Computed properties of Si3P4 (P63)

Si3P4 was modelled from Si3N4 (I-43d) by replacing N by P, then relaxing it anew from a structure of space group P63.

PBE: plane-wave DFT (VASP), gave the structure
HSE06: hybrid DFT (VASP), at the PBE geometry
PET-OMat-S: machine-learned potential, relaxed for itself

Computing times, on virtual CPUs of a shared server
Method | k-points | One run
PBE (VASP) | 3×3×7 | not given
r2SCAN+D3(BJ) (GPAW) | 3×3×7 | 4.7 min on 2 CPUs
HSE06 (VASP) | 2×2×4 | not given
PET-OMat-S | n/a | under 1 s on 1 CPU
One run is the wall time to compute the 14-atom cell from scratch, at fixed geometry with those k-points, plus any analysis of its bands, orbitals and charges, which differs between methods.

An atom moved by 1.0 Å as the cell relaxed, so its bonds may not be those that it was built with. The HSE06 k-mesh misses a band edge, which was reached by a step of 0.18 eV along the PBE bands. The formation energy's elemental references include orthorhombic P.

The crystal is hexagonal (P63). Its primitive cell in extended XYZ format, in Å:
14
Lattice="9.7878 0 0 -4.8939 8.4765 0 0 0 3.6605" pbc="T T T"
P -1.488 3.175 1.107
P 6.294 0.298 2.937
P 2.889 5.6 1.107
P 6.382 5.302 2.937
P -1.4 8.178 1.107
P 2.005 2.876 2.937
P 0 5.651 3.489
P 4.894 2.825 1.659
Si 6.715 1.553 1.121
Si 2.013 6.592 2.951
Si 5.086 5.039 1.121
Si -1.821 6.924 2.951
Si 2.881 1.885 1.121
Si -0.192 3.438 2.951

Si has 4 P at 2.25 to 2.29 Å.

At 0 K, PBE finds no imaginary vibration at the zone centre. In PBE another structure, of space group I-43d, lies 13 meV/atom lower.

Method | Band gap (eV) | Formation energy (eV/atom) | Volume per atom (Å³) | Bulk modulus (GPa)
PBE | 0.27 | 0.056 | 21.69 | 73
HSE06 | 0.87 | n/a | n/a | n/a
PET-OMat-S | n/a | 0.052 | 21.67 | 74